SrAuZnSi2 (I-4m2)

This crystal was built from SrAgZnSi2 (I-4m2) by replacing Ag by Au.

The geometry is from r2SCAN (our DFT code, 500 eV cutoff) under symmetry constraints. Values from the hybrid HSE06 (our DFT code) follow a separate relaxation.

Computing times, on virtual CPUs of a shared AMD EPYC server
Method | k-points | One run
r2SCAN (our DFT code) | 9×9×9 | 55 s on 1 CPU
SCAN (VASP) | 9×9×9 | not given
OFR2 (VASP) | 9×9×9 | not given
HSE12s (our DFT code) | 7×7×7 | 53 s on 4 CPUs
HSE06 (our DFT code) | 7×7×7 | 58 s on 4 CPUs
One run is the wall time to compute the 5-atom cell from scratch, at fixed geometry with those k-points, plus any analysis of its bands, orbitals and charges, which differs between methods.

The plasma energy is the unscreened one, from the bands' slopes on the Fermi surface, which was sampled on a fine grid of its own, and not on the k-mesh. It is not the plasmon's energy, which is shifted by transitions between bands. Among metals that have been measured, Drude fits to optical data mostly come within 10% of such values for simple and noble metals. They are up to about 40% lower for transition metals and their compounds, and lower still for strongly correlated ones. The mean over directions is a root mean square. Spin-orbit coupling can matter with Au: in tests on metals with 5d elements, it lowered the plasma energy by 5% typically and 17% at most. The resistivity is only the part that phonons cause in a perfect, ordered crystal, by the Boltzmann equation with harmonic phonons and no thermal expansion. In tests, half of 74 compounds measured 1.1 to 2 times r2SCAN's value, or 1.2 to 2.1 times PBEsol's, in part from their defects. A quarter measured more, carbides often several times as much, and a few about a third less than was computed. Spin-orbit coupling is left out, and can matter with Au: in tests with Ta, W, Re, Ir and Pt, leaving it out put the resistivity 4 to 36% low. The mean over directions is the inverse of the mean conductivity, and is near a polycrystal's value. HSE06 tends to make a metal's bands too wide and its moments too large, so a GGA is often nearer to measurement.

data_SrAuZnSi2
_symmetry_space_group_name_H-M 'I-4m2'
_symmetry_Int_Tables_number 119
_cell_length_a 4.314
_cell_length_b 4.314
_cell_length_c 10.351
_cell_angle_alpha 90
_cell_angle_beta 90
_cell_angle_gamma 90
loop_
_atom_site_label
_atom_site_fract_x
_atom_site_fract_y
_atom_site_fract_z
Si1 0 0 0.3849
Zn1 0 0.5 0.25
Sr1 0 0 0
Au1 0.5 0 0.25

Formation energy (eV/atom): r2SCAN gives −0.470, HSE06 gives −0.427
Volume per atom (Å³): r2SCAN gives 19.26, HSE06 gives 19.38
Resistivity from phonons at 300 K (mean over directions), in μΩ cm: r2SCAN gives 17.2
Drude plasma energy (mean over directions), in eV: r2SCAN gives 4.98

It has no band gap in r2SCAN. It has none in HSE12s or HSE06 either.

At 0 K, r2SCAN finds no imaginary vibration in a supercell of 135 atoms.